Hexagonal Mg4Pt2InAl from first principles

The starting structure is a calculated one from the Open Quantum Materials Database.

We optimised the atoms and lattice with plane-wave r2SCAN in our DFT code, keeping the symmetry. For comparison we relaxed it with the hybrid HSE06 (our DFT code), PBEsol (our DFT code) and the machine-learned potential PET-OMAD-S.

Computing times, on virtual CPUs of a shared AMD EPYC server
Method | k-points | One run
r2SCAN (our DFT code) | 9×9×4 | 68 s on 1 CPU
r2SCAN (GPAW) | 9×9×4 | not given
PBEsol (our DFT code) | 9×9×4 | 35 s on 1 CPU
r2SCAN+SOC (our DFT code) | 9×9×4 | 1.9 min on 1 CPU
HSE06 (our DFT code) | 7×7×3 | 91 s on 2 CPUs
PET-OMAD-S | n/a | under 1 s on 1 CPU
One run is the wall time to compute the 8-atom cell from scratch, at fixed geometry with those k-points, plus any analysis of its bands, orbitals and charges, which differs between methods.

HSE06 tends to make a metal's bands too wide and its moments too large, so a GGA is often nearer to measurement. The density of states is a broadened average over interpolated bands, and can be 20% or more from the value at the Fermi level itself.

The crystal is hexagonal (P-6m2). Its primitive cell in POSCAR format:
Mg4Pt2InAl
1.0
4.5143 0 0
-2.2572 3.9095 0
0 0 8.4755
Mg Al In Pt
4 1 1 2
Direct
0 0 0.3324
0 0 0.6676
0.3333 0.6667 0.1741
0.3333 0.6667 0.8259
0.6667 0.3333 0.5
0.6667 0.3333 0
0 0 0
0.3333 0.6667 0.5

Property | Method and value
Formation energy (eV/atom) | r2SCAN gives −0.664, HSE06 gives −0.702, PBEsol gives −0.598, PET-OMAD-S gives −0.595
Volume per atom (Å³) | r2SCAN gives 18.70, HSE06 gives 18.70, PBEsol gives 18.54, PET-OMAD-S gives 18.51
Bulk modulus (GPa) | HSE06 gives 93, PBEsol gives 92, PET-OMAD-S gives 90
Density of states at E_F (states/eV per atom) | r2SCAN gives 0.30, HSE06 gives 0.25, PBEsol gives 0.32
Highest phonon at Γ (cm⁻¹) | HSE06 gives 312, PBEsol gives 309, PET-OMAD-S gives 309

It has no band gap in r2SCAN. It has none in HSE06 either.

At 0 K, PBEsol finds an imaginary vibration in a supercell of 144 atoms, which may only come from too few k-points, though HSE06 finds no imaginary vibration at the zone centre.